Relaxed structures from a DFT study of Co on W's site in WS2 (P63/mmc)

They can include metastable forms and reference structures, such as a clean host or a free molecule. Learned potentials proposed many of the starting structures, and made any amorphous part.

A periodic cell (CoS76W37, charge +1, atomic moments summing to 1.8 μB), relaxed in r2SCAN+rVV10:
114
Lattice="-11.0967 -8.2372 0 -12.6819 5.4914 0 -6.341 0 -12.4942" pbc="T T T"
S -15.816 -7.351 -10.924
S -23.753 -4.576 -10.932
S -20.591 -4.557 -10.92
S -14.289 -4.581 -10.912
S -25.335 -1.838 -10.934
S -22.179 -1.819 -10.927
S -19.007 -1.819 -10.923
S -15.848 -1.822 -10.922
S -12.675 -1.833 -10.928
S -9.506 -1.824 -10.939
S -23.774 0.925 -10.929
S -20.598 0.926 -10.932
S -17.426 0.923 -10.93
S -14.246 0.914 -10.928
S -11.077 0.915 -10.936
S -7.847 0.955 -10.873
S -15.813 3.643 -10.941
S -19.01 3.673 -10.935
S -17.432 -4.653 -10.818
Co -17.333 -6.622 -9.423
W -14.235 -6.432 -9.37
W -25.339 -3.669 -9.371
W -22.178 -3.651 -9.363
W -12.684 -3.662 -9.365
W -23.764 -0.903 -9.368
W -20.598 -0.898 -9.365
W -17.426 -0.899 -9.36
W -14.251 -0.912 -9.364
W -11.083 -0.912 -9.369
W -7.933 -0.908 -9.378
W -22.181 1.841 -9.37
W -19.011 1.845 -9.372
W -15.835 1.828 -9.368
W -12.66 1.833 -9.368
W -9.52 1.858 -9.367
W -17.387 4.561 -9.383
W -19.032 -3.626 -9.337
W -15.872 -3.63 -9.346
S -15.846 -7.323 -7.863
S -7.825 0.974 -7.9
S -20.605 -4.564 -7.793
S -14.279 -4.588 -7.81
S -11.088 -4.566 -7.807
S -17.442 -4.546 -7.792
S -25.337 -1.839 -7.807
S -22.182 -1.815 -7.804
S -19.016 -1.793 -7.79
S -15.842 -1.805 -7.793
S -12.67 -1.831 -7.805
S -9.498 -1.818 -7.805
S -20.596 0.933 -7.807
S -17.428 0.933 -7.804
S -14.246 0.919 -7.806
S -11.076 0.913 -7.801
S -19.009 3.684 -7.821
S -15.823 3.655 -7.805
S -12.663 3.661 -7.804
S -17.436 -6.406 -4.678
S -14.268 -6.407 -4.682
S -11.097 -6.406 -4.685
S -22.192 -3.661 -4.683
S -19.02 -3.661 -4.683
S -15.852 -3.661 -4.681
S -12.683 -3.661 -4.682
S -9.511 -3.66 -4.683
S -20.607 -0.914 -4.683
S -17.436 -0.915 -4.681
S -14.267 -0.915 -4.681
S -11.096 -0.915 -4.681
S -7.926 -0.912 -4.683
S -4.755 -0.913 -4.682
S -19.023 1.833 -4.682
S -15.852 1.831 -4.681
S -12.681 1.831 -4.681
S -9.508 1.829 -4.683
S -14.267 4.577 -4.682
W -12.681 -7.321 -3.123
W -20.607 -4.576 -3.123
W -17.436 -4.576 -3.12
W -14.266 -4.576 -3.121
W -11.097 -4.576 -3.124
W -7.927 -4.575 -3.122
W -22.193 -1.829 -3.124
W -19.022 -1.83 -3.123
W -15.852 -1.831 -3.12
W -12.682 -1.831 -3.121
W -9.511 -1.83 -3.122
W -6.341 -1.829 -3.122
W -17.438 0.916 -3.122
W -14.267 0.916 -3.121
W -11.096 0.916 -3.121
W -7.924 0.916 -3.119
W -4.755 0.916 -3.119
W -15.852 3.662 -3.121
W -12.681 3.662 -3.122
S -14.264 -6.407 -1.56
S -11.095 -6.405 -1.565
S -22.192 -3.66 -1.563
S -19.023 -3.66 -1.562
S -15.851 -3.661 -1.559
S -12.679 -3.662 -1.561
S -9.513 -3.661 -1.561
S -6.342 -3.661 -1.562
S -20.608 -0.915 -1.562
S -17.438 -0.914 -1.561
S -14.266 -0.915 -1.56
S -11.096 -0.915 -1.561
S -7.926 -0.916 -1.561
S -4.755 -0.915 -1.56
S -15.852 1.831 -1.561
S -12.681 1.832 -1.562
S -9.511 1.832 -1.561
S -6.34 1.831 -1.558
S -14.266 4.579 -1.561

A periodic cell (CoS76W37, charge -2, atomic moments summing to 4.5 μB), relaxed in r2SCAN+rVV10:
114
Lattice="-11.0967 -8.2372 0 -12.6819 5.4914 0 -6.341 0 -12.4942" pbc="T T T"
S -15.848 -7.326 -10.905
S -23.769 -4.583 -10.93
S -20.598 -4.583 -10.922
S -17.44 -4.566 -10.91
S -14.282 -4.586 -10.923
S -25.352 -1.842 -10.935
S -22.187 -1.833 -10.929
S -19.023 -1.812 -10.935
S -15.859 -1.815 -10.936
S -12.695 -1.839 -10.929
S -9.53 -1.839 -10.933
S -23.787 0.908 -10.929
S -20.613 0.922 -10.928
S -17.44 0.928 -10.929
S -14.269 0.914 -10.931
S -11.11 0.903 -10.934
S -7.933 0.911 -10.904
S -19.026 3.674 -10.921
S -15.839 3.656 -10.935
Co -17.437 -6.415 -9.37
W -14.241 -6.42 -9.369
W -25.353 -3.668 -9.369
W -22.186 -3.666 -9.369
W -12.693 -3.67 -9.37
W -19.029 -3.631 -9.37
W -15.851 -3.632 -9.371
W -23.776 -0.925 -9.37
W -20.606 -0.908 -9.369
W -17.44 -0.901 -9.369
W -14.276 -0.912 -9.369
W -11.111 -0.924 -9.369
W -7.952 -0.935 -9.368
W -22.206 1.828 -9.369
W -19.027 1.839 -9.369
W -15.848 1.834 -9.369
W -12.684 1.822 -9.369
W -9.54 1.818 -9.369
W -17.416 4.558 -9.368
S -15.845 -7.328 -7.83
S -20.597 -4.583 -7.817
S -17.44 -4.572 -7.836
S -14.282 -4.585 -7.816
S -11.105 -4.584 -7.81
S -25.351 -1.842 -7.804
S -22.187 -1.833 -7.81
S -19.023 -1.814 -7.804
S -15.859 -1.816 -7.804
S -12.695 -1.839 -7.809
S -9.53 -1.84 -7.804
S -20.613 0.922 -7.809
S -17.44 0.927 -7.809
S -14.269 0.914 -7.807
S -11.111 0.903 -7.804
S -7.935 0.91 -7.831
S -19.025 3.674 -7.816
S -15.838 3.656 -7.803
S -12.673 3.654 -7.809
S -17.436 -6.406 -4.688
S -14.266 -6.407 -4.686
S -11.096 -6.406 -4.684
S -22.193 -3.66 -4.684
S -19.022 -3.661 -4.687
S -15.852 -3.662 -4.687
S -12.681 -3.661 -4.684
S -9.511 -3.661 -4.684
S -20.609 -0.915 -4.684
S -17.438 -0.915 -4.685
S -14.266 -0.915 -4.685
S -11.096 -0.915 -4.685
S -7.926 -0.914 -4.687
S -4.755 -0.914 -4.687
S -19.023 1.831 -4.685
S -15.852 1.831 -4.684
S -12.681 1.832 -4.684
S -9.51 1.831 -4.687
S -14.267 4.578 -4.684
W -12.681 -7.321 -3.121
W -20.607 -4.575 -3.123
W -17.437 -4.576 -3.125
W -14.266 -4.576 -3.123
W -11.096 -4.576 -3.121
W -7.926 -4.576 -3.122
W -22.193 -1.83 -3.121
W -19.023 -1.831 -3.123
W -15.852 -1.831 -3.124
W -12.681 -1.831 -3.122
W -9.51 -1.83 -3.123
W -6.34 -1.829 -3.124
W -17.437 0.916 -3.123
W -14.266 0.916 -3.123
W -11.095 0.916 -3.124
W -7.925 0.916 -3.125
W -4.754 0.916 -3.124
W -15.852 3.662 -3.123
W -12.681 3.662 -3.122
S -14.266 -6.406 -1.559
S -11.096 -6.406 -1.558
S -22.192 -3.66 -1.559
S -19.022 -3.661 -1.562
S -15.852 -3.661 -1.562
S -12.681 -3.661 -1.559
S -9.511 -3.661 -1.558
S -6.341 -3.66 -1.561
S -20.608 -0.916 -1.559
S -17.437 -0.915 -1.562
S -14.267 -0.916 -1.562
S -11.095 -0.915 -1.561
S -7.925 -0.914 -1.562
S -4.755 -0.914 -1.561
S -15.852 1.831 -1.561
S -12.681 1.831 -1.561
S -9.51 1.831 -1.562
S -6.34 1.831 -1.562
S -14.267 4.578 -1.559

A periodic cell (CoS76W37, atomic moments summing to 2.7 μB), relaxed in r2SCAN+rVV10:
114
Lattice="-11.0967 -8.2372 0 -12.6819 5.4914 0 -6.341 0 -12.4942" pbc="T T T"
S -15.861 -7.307 -10.881
S -23.771 -4.58 -10.93
S -20.603 -4.572 -10.926
S -17.438 -4.633 -10.873
S -14.27 -4.575 -10.926
S -25.344 -1.84 -10.94
S -22.186 -1.829 -10.929
S -19.016 -1.83 -10.929
S -15.859 -1.832 -10.932
S -12.69 -1.834 -10.93
S -9.528 -1.837 -10.936
S -23.777 0.914 -10.929
S -20.604 0.918 -10.93
S -17.441 0.921 -10.929
S -14.27 0.913 -10.93
S -11.112 0.905 -10.941
S -7.907 0.934 -10.873
S -19.024 3.68 -10.925
S -15.837 3.657 -10.934
Co -17.444 -6.649 -9.381
W -14.22 -6.406 -9.37
W -25.352 -3.665 -9.369
W -22.188 -3.66 -9.368
W -12.683 -3.663 -9.368
W -19.032 -3.65 -9.362
W -15.842 -3.648 -9.363
W -23.772 -0.918 -9.368
W -20.602 -0.911 -9.368
W -17.436 -0.912 -9.367
W -14.274 -0.916 -9.368
W -11.107 -0.919 -9.369
W -7.963 -0.918 -9.372
W -22.191 1.828 -9.369
W -19.024 1.841 -9.369
W -15.853 1.83 -9.369
W -12.684 1.827 -9.369
W -9.556 1.834 -9.369
W -17.404 4.576 -9.372
S -15.867 -7.303 -7.865
S -7.9 0.94 -7.876
S -20.606 -4.574 -7.806
S -17.436 -4.611 -7.841
S -14.267 -4.577 -7.808
S -11.094 -4.577 -7.809
S -25.345 -1.841 -7.798
S -22.187 -1.828 -7.808
S -19.017 -1.824 -7.803
S -15.856 -1.827 -7.801
S -12.689 -1.833 -7.807
S -9.525 -1.834 -7.804
S -20.603 0.92 -7.807
S -17.441 0.923 -7.808
S -14.269 0.914 -7.808
S -11.111 0.905 -7.798
S -19.023 3.683 -7.818
S -15.839 3.659 -7.806
S -12.675 3.657 -7.807
S -17.437 -6.406 -4.682
S -14.268 -6.406 -4.684
S -11.096 -6.405 -4.685
S -22.193 -3.66 -4.684
S -19.021 -3.661 -4.685
S -15.852 -3.662 -4.684
S -12.682 -3.66 -4.683
S -9.511 -3.66 -4.683
S -20.607 -0.914 -4.684
S -17.437 -0.915 -4.684
S -14.266 -0.915 -4.683
S -11.096 -0.915 -4.682
S -7.926 -0.913 -4.684
S -4.755 -0.913 -4.684
S -19.023 1.832 -4.684
S -15.852 1.831 -4.683
S -12.681 1.831 -4.682
S -9.509 1.83 -4.684
S -14.267 4.576 -4.683
W -12.681 -7.321 -3.124
W -20.607 -4.575 -3.124
W -17.437 -4.576 -3.122
W -14.266 -4.575 -3.122
W -11.096 -4.576 -3.123
W -7.926 -4.575 -3.123
W -22.193 -1.829 -3.124
W -19.022 -1.83 -3.124
W -15.852 -1.831 -3.123
W -12.681 -1.831 -3.122
W -9.511 -1.83 -3.122
W -6.34 -1.829 -3.123
W -17.437 0.916 -3.123
W -14.267 0.916 -3.122
W -11.096 0.916 -3.122
W -7.925 0.916 -3.121
W -4.755 0.916 -3.121
W -15.852 3.662 -3.122
W -12.681 3.662 -3.122
S -14.265 -6.406 -1.561
S -11.096 -6.406 -1.563
S -22.192 -3.659 -1.562
S -19.023 -3.66 -1.563
S -15.851 -3.66 -1.561
S -12.68 -3.661 -1.56
S -9.512 -3.662 -1.56
S -6.341 -3.66 -1.563
S -20.608 -0.915 -1.562
S -17.437 -0.915 -1.563
S -14.267 -0.915 -1.561
S -11.096 -0.915 -1.561
S -7.925 -0.915 -1.561
S -4.755 -0.915 -1.562
S -15.852 1.831 -1.562
S -12.681 1.832 -1.561
S -9.511 1.832 -1.562
S -6.34 1.832 -1.56
S -14.267 4.579 -1.561

A periodic cell (CoS76W37, charge -1), relaxed in r2SCAN+rVV10:
114
Lattice="-11.0967 -8.2372 0 -12.6819 5.4914 0 -6.341 0 -12.4942" pbc="T T T"
S -15.842 -7.314 -10.972
S -14.248 -4.561 -10.97
S -17.404 -4.435 -11.027
S -25.335 -1.844 -10.957
S -15.83 -1.748 -10.97
S -23.749 -4.582 -10.922
S -20.564 -4.64 -10.878
S -22.178 -1.855 -10.922
S -19.023 -1.799 -10.938
S -12.665 -1.816 -10.932
S -9.497 -1.818 -10.883
S -23.769 0.91 -10.934
S -20.616 0.914 -10.919
S -17.446 0.946 -10.934
S -14.252 0.94 -10.933
S -11.05 0.91 -10.875
S -19.065 3.662 -10.899
S -15.85 3.67 -10.95
S -7.717 1 -10.611
Co -17.031 -6.05 -9.61
W -14.259 -6.428 -9.425
W -25.356 -3.657 -9.38
W -22.167 -3.68 -9.351
W -12.684 -3.661 -9.388
W -19.001 -3.626 -9.387
W -15.846 -3.581 -9.436
W -23.778 -0.927 -9.377
W -20.609 -0.917 -9.364
W -17.423 -0.888 -9.384
W -14.258 -0.894 -9.378
W -22.207 1.815 -9.354
W -19.033 1.827 -9.352
W -15.849 1.849 -9.376
W -12.681 1.834 -9.359
W -17.46 4.52 -9.383
W -11.108 -0.932 -9.333
W -7.937 -0.961 -9.249
W -9.495 1.772 -9.238
S -16.003 -7.255 -7.999
S -17.404 -4.596 -7.949
S -14.293 -4.582 -7.866
S -20.557 -4.573 -7.78
S -11.121 -4.596 -7.813
S -12.707 -1.85 -7.804
S -9.562 -1.893 -7.753
S -25.388 -1.828 -7.828
S -22.192 -1.84 -7.806
S -18.999 -1.815 -7.82
S -15.845 -1.806 -7.824
S -20.615 0.899 -7.793
S -17.427 0.925 -7.808
S -14.276 0.93 -7.808
S -11.159 0.891 -7.761
S -18.996 3.635 -7.765
S -15.852 3.684 -7.813
S -12.679 3.667 -7.805
S -8.087 0.788 -7.608
S -17.438 -6.409 -4.682
S -14.27 -6.41 -4.685
S -11.096 -6.407 -4.682
S -22.194 -3.662 -4.679
S -19.021 -3.664 -4.683
S -15.854 -3.664 -4.685
S -12.682 -3.662 -4.684
S -9.51 -3.663 -4.681
S -20.608 -0.917 -4.682
S -17.437 -0.916 -4.684
S -14.267 -0.914 -4.683
S -11.095 -0.914 -4.682
S -7.924 -0.918 -4.68
S -4.755 -0.913 -4.681
S -19.022 1.831 -4.681
S -15.852 1.833 -4.68
S -12.683 1.833 -4.679
S -9.514 1.831 -4.681
S -14.268 4.576 -4.68
W -12.682 -7.321 -3.122
W -20.608 -4.576 -3.119
W -17.436 -4.578 -3.121
W -14.267 -4.578 -3.124
W -11.096 -4.576 -3.121
W -7.924 -4.577 -3.121
W -22.193 -1.83 -3.12
W -19.021 -1.832 -3.122
W -15.851 -1.832 -3.123
W -12.682 -1.831 -3.123
W -9.509 -1.83 -3.122
W -6.339 -1.83 -3.118
W -17.436 0.915 -3.122
W -14.267 0.916 -3.12
W -11.097 0.917 -3.119
W -7.927 0.915 -3.122
W -4.755 0.916 -3.119
W -15.851 3.663 -3.118
W -12.683 3.663 -3.118
S -14.265 -6.407 -1.558
S -11.098 -6.406 -1.559
S -22.194 -3.661 -1.558
S -19.022 -3.662 -1.561
S -15.85 -3.664 -1.562
S -12.684 -3.661 -1.563
S -9.509 -3.661 -1.562
S -6.339 -3.663 -1.56
S -20.606 -0.917 -1.56
S -17.436 -0.917 -1.563
S -14.268 -0.917 -1.562
S -11.097 -0.916 -1.562
S -7.925 -0.915 -1.56
S -4.754 -0.914 -1.556
S -15.852 1.831 -1.559
S -12.683 1.831 -1.558
S -9.512 1.83 -1.559
S -6.341 1.829 -1.558
S -14.268 4.581 -1.555

A periodic cell (CoS36W17, charge -1), relaxed in r2SCAN+rVV10:
54
Lattice="9.5115 0 0 4.7557 8.2372 0 0 0 12.4942" pbc="T T T"
S 4.764 0.907 1.531
S 6.309 3.708 1.546
S 7.958 6.397 1.541
S 11.078 6.4 1.524
S 1.587 0.953 1.635
S 3.186 3.696 1.554
S 4.766 6.474 1.572
S 7.947 0.967 1.653
S 9.508 3.447 1.731
Co 9.531 1.601 3.121
W 3.252 1.886 3.121
W 6.254 1.904 3.122
W 4.747 4.627 3.12
W 7.862 4.586 3.121
W 11.142 4.608 3.12
W 6.409 7.324 3.119
W 9.523 7.305 3.12
W 12.62 7.307 3.119
S 9.506 3.445 4.501
S 1.585 0.953 4.604
S 7.949 0.966 4.587
S 4.762 0.904 4.71
S 3.185 3.696 4.687
S 6.31 3.709 4.697
S 7.956 6.399 4.698
S 11.079 6.401 4.715
S 4.766 6.475 4.667
S 3.169 1.835 7.807
S 6.341 1.836 7.806
S 9.51 1.833 7.805
S 4.754 4.582 7.807
S 7.927 4.578 7.805
S 11.094 4.578 7.806
S 6.34 7.327 7.806
S 9.511 7.327 7.808
S 12.68 7.327 7.805
W 1.588 0.924 9.367
W 4.76 0.924 9.368
W 7.93 0.924 9.367
W 3.172 3.67 9.368
W 6.344 3.67 9.367
W 9.515 3.665 9.367
W 4.758 6.417 9.367
W 7.93 6.414 9.367
W 11.1 6.413 9.368
S 3.169 1.835 10.929
S 6.342 1.835 10.929
S 9.511 1.832 10.929
S 4.754 4.582 10.928
S 7.927 4.577 10.929
S 11.093 4.577 10.93
S 6.341 7.327 10.929
S 9.511 7.325 10.927
S 12.68 7.328 10.93

A periodic cell (CoS36W17, charge +1, net moment 2 μB), relaxed in HSE06:
54
Lattice="9.5115 0 0 4.7557 8.2372 0 0 0 12.4942" pbc="T T T"
S 7.961 6.401 1.547
S 1.637 0.867 1.568
S 4.788 0.911 1.556
S 8.008 0.972 1.631
S 9.497 3.634 1.632
S 3.134 3.653 1.583
S 6.337 3.68 1.571
S 4.759 6.415 1.563
S 11.1 6.416 1.562
Co 9.617 1.643 3.08
W 3.189 1.791 3.112
W 6.325 1.86 3.115
W 4.737 4.575 3.116
W 7.899 4.611 3.137
W 11.056 4.603 3.126
W 6.393 7.301 3.101
W 9.53 7.325 3.115
W 12.673 7.321 3.106
S 1.616 0.896 4.627
S 8.034 0.98 4.565
S 4.786 0.911 4.669
S 3.139 3.65 4.653
S 6.327 3.676 4.675
S 9.486 3.711 4.67
S 4.76 6.427 4.65
S 7.948 6.431 4.687
S 11.109 6.434 4.668
S 3.166 1.826 7.814
S 6.336 1.827 7.814
S 9.507 1.827 7.814
S 4.749 4.573 7.814
S 7.921 4.573 7.813
S 11.091 4.573 7.812
S 6.336 7.319 7.814
S 9.507 7.319 7.814
S 12.677 7.32 7.812
W 1.585 0.917 9.361
W 4.756 0.917 9.361
W 7.928 0.918 9.361
W 3.169 3.663 9.36
W 6.341 3.663 9.36
W 9.511 3.663 9.359
W 4.755 6.409 9.361
W 7.926 6.408 9.36
W 11.097 6.408 9.36
S 3.165 1.827 10.908
S 6.337 1.828 10.908
S 9.507 1.829 10.907
S 4.749 4.573 10.907
S 7.922 4.573 10.907
S 11.09 4.574 10.908
S 6.336 7.319 10.907
S 9.507 7.318 10.907
S 12.675 7.32 10.908

A periodic cell (CoS36W17, net moment 3 μB), relaxed in HSE06:
54
Lattice="9.5115 0 0 4.7557 8.2372 0 0 0 12.4942" pbc="T T T"
S 1.582 0.901 1.624
S 4.759 0.888 1.558
S 7.95 0.93 1.636
S 9.489 3.604 1.633
S 3.156 3.651 1.585
S 6.342 3.659 1.583
S 4.757 6.413 1.581
S 7.944 6.397 1.557
S 11.083 6.387 1.572
Co 9.506 1.598 3.112
W 3.198 1.807 3.124
W 6.296 1.822 3.124
W 4.745 4.566 3.125
W 7.906 4.596 3.131
W 11.09 4.571 3.13
W 6.381 7.293 3.122
W 9.507 7.301 3.125
W 12.65 7.295 3.121
S 1.575 0.905 4.617
S 7.959 0.935 4.6
S 9.489 3.63 4.642
S 4.758 0.888 4.691
S 3.159 3.649 4.668
S 6.339 3.657 4.671
S 4.757 6.416 4.663
S 7.941 6.405 4.694
S 11.087 6.395 4.678
S 3.169 1.82 7.822
S 6.34 1.82 7.822
S 9.51 1.82 7.822
S 4.754 4.566 7.823
S 7.925 4.565 7.822
S 11.094 4.565 7.821
S 6.34 7.312 7.822
S 9.511 7.312 7.823
S 12.68 7.312 7.822
W 1.588 0.91 9.37
W 4.759 0.91 9.37
W 7.931 0.91 9.37
W 3.173 3.655 9.37
W 6.345 3.655 9.37
W 9.515 3.655 9.369
W 4.759 6.402 9.37
W 7.93 6.4 9.369
W 11.101 6.4 9.37
S 3.168 1.82 10.917
S 6.34 1.82 10.917
S 9.51 1.82 10.917
S 4.754 4.566 10.916
S 7.926 4.564 10.917
S 11.094 4.565 10.918
S 6.34 7.312 10.917
S 9.511 7.311 10.916
S 12.68 7.312 10.917

A periodic cell (CoS36W17, charge -1), relaxed in HSE06:
54
Lattice="9.5115 0 0 4.7557 8.2372 0 0 0 12.4942" pbc="T T T"
S 1.715 0.781 1.463
S 4.799 0.894 1.563
S 7.966 0.936 1.559
S 3.069 3.645 1.623
S 6.305 3.691 1.599
S 7.979 6.308 1.591
S 4.733 6.371 1.562
S 11.083 6.363 1.6
S 9.466 3.441 1.861
Co 9.684 1.347 2.885
W 3.166 1.758 3.093
W 6.316 1.891 3.116
W 4.698 4.558 3.136
W 6.39 7.277 3.068
W 9.527 7.304 3.135
W 12.673 7.342 3.092
W 7.843 4.563 3.231
W 11.009 4.593 3.228
S 1.562 0.886 4.542
S 8.122 1.079 4.469
S 4.749 6.433 4.633
S 4.773 0.908 4.66
S 3.11 3.612 4.68
S 6.253 3.661 4.721
S 7.91 6.449 4.698
S 11.133 6.481 4.692
S 9.463 3.859 4.86
S 3.165 1.823 7.822
S 6.338 1.824 7.821
S 9.508 1.824 7.821
S 4.748 4.572 7.822
S 7.919 4.571 7.82
S 11.093 4.572 7.819
S 6.335 7.317 7.823
S 9.508 7.316 7.822
S 12.678 7.319 7.821
W 1.585 0.914 9.373
W 4.757 0.914 9.37
W 7.928 0.915 9.372
W 3.168 3.66 9.37
W 6.34 3.66 9.37
W 9.511 3.66 9.366
W 4.755 6.406 9.37
W 7.926 6.403 9.369
W 11.098 6.404 9.37
S 3.168 1.826 10.918
S 6.337 1.826 10.918
S 9.508 1.827 10.919
S 4.748 4.57 10.918
S 7.924 4.567 10.918
S 11.089 4.569 10.919
S 6.338 7.312 10.917
S 9.508 7.314 10.917
S 12.676 7.316 10.919

A periodic cell (CoS36W17, charge -2, net moment 5 μB), relaxed in HSE06:
54
Lattice="9.5115 0 0 4.7557 8.2372 0 0 0 12.4942" pbc="T T T"
S 1.592 0.888 1.598
S 4.761 0.896 1.565
S 7.929 0.904 1.602
S 3.151 3.636 1.589
S 6.342 3.647 1.584
S 9.504 3.67 1.589
S 4.756 6.393 1.585
S 7.933 6.402 1.57
S 11.094 6.406 1.567
W 3.188 1.786 3.126
W 6.314 1.807 3.124
Co 9.519 1.812 3.123
W 4.742 4.552 3.124
W 7.91 4.588 3.122
W 11.079 4.592 3.122
W 6.352 7.278 3.126
W 9.51 7.308 3.124
W 12.664 7.287 3.126
S 7.928 0.902 4.649
S 9.504 3.658 4.648
S 1.597 0.885 4.657
S 4.763 0.895 4.684
S 3.149 3.637 4.659
S 6.344 3.647 4.662
S 4.755 6.391 4.666
S 7.935 6.397 4.678
S 11.094 6.402 4.682
S 3.168 1.816 7.819
S 6.341 1.816 7.819
S 9.51 1.817 7.819
S 4.754 4.562 7.821
S 7.926 4.561 7.819
S 11.094 4.561 7.819
S 6.339 7.309 7.82
S 9.51 7.309 7.821
S 12.681 7.31 7.819
W 1.587 0.905 9.37
W 4.759 0.906 9.37
W 7.93 0.905 9.37
W 3.172 3.65 9.37
W 6.345 3.65 9.37
W 9.514 3.65 9.371
W 4.758 6.397 9.37
W 7.928 6.396 9.37
W 11.101 6.396 9.37
S 3.168 1.815 10.921
S 6.341 1.815 10.921
S 9.511 1.816 10.922
S 4.754 4.561 10.919
S 7.925 4.561 10.921
S 11.095 4.561 10.921
S 6.339 7.309 10.921
S 9.511 7.307 10.919
S 12.681 7.309 10.921

A periodic cell (CoS36W17, charge -3), relaxed in HSE06:
54
Lattice="9.5115 0 0 4.7557 8.2372 0 0 0 12.4942" pbc="T T T"
S 1.673 0.874 1.501
S 4.764 0.895 1.508
S 7.853 0.891 1.505
S 3.142 3.7 1.592
S 6.354 3.715 1.588
S 7.975 6.333 1.586
S 11.056 6.34 1.573
S 4.765 6.412 1.551
S 9.504 3.358 1.915
Co 9.514 1.241 2.87
W 3.247 1.857 3.088
W 6.255 1.875 3.087
W 4.744 4.6 3.119
W 6.399 7.324 3.069
W 9.517 7.317 3.124
W 12.627 7.316 3.068
W 7.895 4.58 3.22
W 11.101 4.594 3.212
S 1.508 1.012 4.479
S 8.015 1.026 4.467
S 4.762 6.469 4.621
S 4.763 0.911 4.687
S 3.19 3.667 4.68
S 6.297 3.677 4.689
S 7.915 6.472 4.687
S 11.118 6.469 4.694
S 9.499 3.821 4.856
S 3.17 1.841 7.803
S 6.343 1.841 7.803
S 9.511 1.839 7.798
S 4.755 4.591 7.801
S 7.927 4.586 7.796
S 11.096 4.586 7.794
S 6.339 7.335 7.803
S 9.513 7.334 7.8
S 12.683 7.336 7.802
W 9.516 3.675 9.347
W 1.588 0.93 9.355
W 4.762 0.93 9.355
W 7.932 0.931 9.356
W 3.172 3.678 9.353
W 6.347 3.676 9.354
W 4.76 6.422 9.355
W 7.931 6.418 9.351
W 11.102 6.418 9.351
S 3.171 1.843 10.904
S 6.343 1.843 10.906
S 9.512 1.842 10.907
S 4.756 4.587 10.905
S 7.93 4.583 10.903
S 11.092 4.585 10.905
S 6.344 7.331 10.904
S 9.512 7.329 10.903
S 12.68 7.332 10.906

A periodic cell (CoS36W17, charge -1), relaxed in HSE06:
54
Lattice="9.5115 0 0 4.7557 8.2372 0 0 0 12.4942" pbc="T T T"
S 1.642 0.843 1.514
S 4.758 0.882 1.546
S 7.881 0.865 1.514
S 3.124 3.664 1.617
S 6.374 3.674 1.618
S 7.966 6.339 1.587
S 11.059 6.34 1.589
S 4.759 6.37 1.556
S 9.495 3.455 1.843
Co 9.518 1.353 2.88
W 3.197 1.806 3.102
W 6.3 1.817 3.101
W 4.745 4.56 3.133
W 6.373 7.296 3.078
W 9.511 7.306 3.135
W 12.653 7.302 3.079
W 7.92 4.599 3.234
W 11.077 4.589 3.227
S 1.498 0.969 4.512
S 8.028 0.995 4.499
S 4.757 6.431 4.636
S 4.758 0.9 4.676
S 3.17 3.634 4.691
S 6.323 3.638 4.695
S 7.908 6.475 4.706
S 11.121 6.469 4.697
S 9.496 3.86 4.864
S 3.168 1.824 7.822
S 6.341 1.824 7.823
S 9.51 1.824 7.822
S 4.754 4.572 7.823
S 7.923 4.571 7.821
S 11.096 4.571 7.82
S 6.338 7.319 7.823
S 9.511 7.317 7.823
S 12.682 7.319 7.822
W 1.587 0.914 9.373
W 4.759 0.914 9.371
W 7.931 0.914 9.374
W 3.172 3.66 9.371
W 6.344 3.66 9.372
W 9.514 3.659 9.367
W 4.759 6.405 9.372
W 7.929 6.404 9.37
W 11.101 6.404 9.37
S 3.17 1.826 10.919
S 6.339 1.825 10.92
S 9.511 1.827 10.922
S 4.754 4.57 10.92
S 7.927 4.568 10.92
S 11.092 4.569 10.92
S 6.341 7.314 10.919
S 9.511 7.314 10.918
S 12.68 7.314 10.92

A periodic cell (CoS36W17, charge -1, net moment 4 μB), relaxed in HSE06:
54
Lattice="9.5115 0 0 4.7557 8.2372 0 0 0 12.4942" pbc="T T T"
S 1.55 0.927 1.626
S 4.765 0.91 1.553
S 7.988 0.946 1.641
S 3.15 3.654 1.584
S 6.357 3.663 1.585
S 9.502 3.675 1.603
S 4.76 6.388 1.569
S 7.932 6.433 1.561
S 11.096 6.43 1.558
Co 9.506 1.689 3.122
W 3.193 1.809 3.119
W 6.314 1.824 3.121
W 4.749 4.56 3.12
W 7.928 4.623 3.12
W 11.084 4.616 3.12
W 6.338 7.286 3.12
W 9.512 7.331 3.12
W 12.685 7.284 3.119
S 1.547 0.927 4.611
S 7.986 0.947 4.6
S 9.504 3.673 4.637
S 4.763 0.909 4.687
S 3.149 3.653 4.656
S 6.357 3.664 4.656
S 4.76 6.388 4.671
S 7.932 6.432 4.678
S 11.097 6.43 4.681
S 3.17 1.833 7.818
S 6.342 1.833 7.818
S 9.512 1.835 7.818
S 4.755 4.579 7.819
S 7.927 4.579 7.818
S 11.095 4.579 7.817
S 6.34 7.325 7.819
S 9.512 7.325 7.82
S 12.683 7.326 7.818
W 1.588 0.923 9.367
W 4.76 0.923 9.367
W 7.933 0.923 9.367
W 3.174 3.668 9.367
W 6.346 3.668 9.367
W 9.516 3.668 9.368
W 4.761 6.414 9.367
W 7.93 6.413 9.367
W 11.102 6.413 9.367
S 3.17 1.833 10.917
S 6.343 1.833 10.917
S 9.512 1.834 10.917
S 4.756 4.578 10.916
S 7.927 4.579 10.917
S 11.096 4.579 10.917
S 6.341 7.326 10.916
S 9.512 7.324 10.915
S 12.683 7.325 10.916
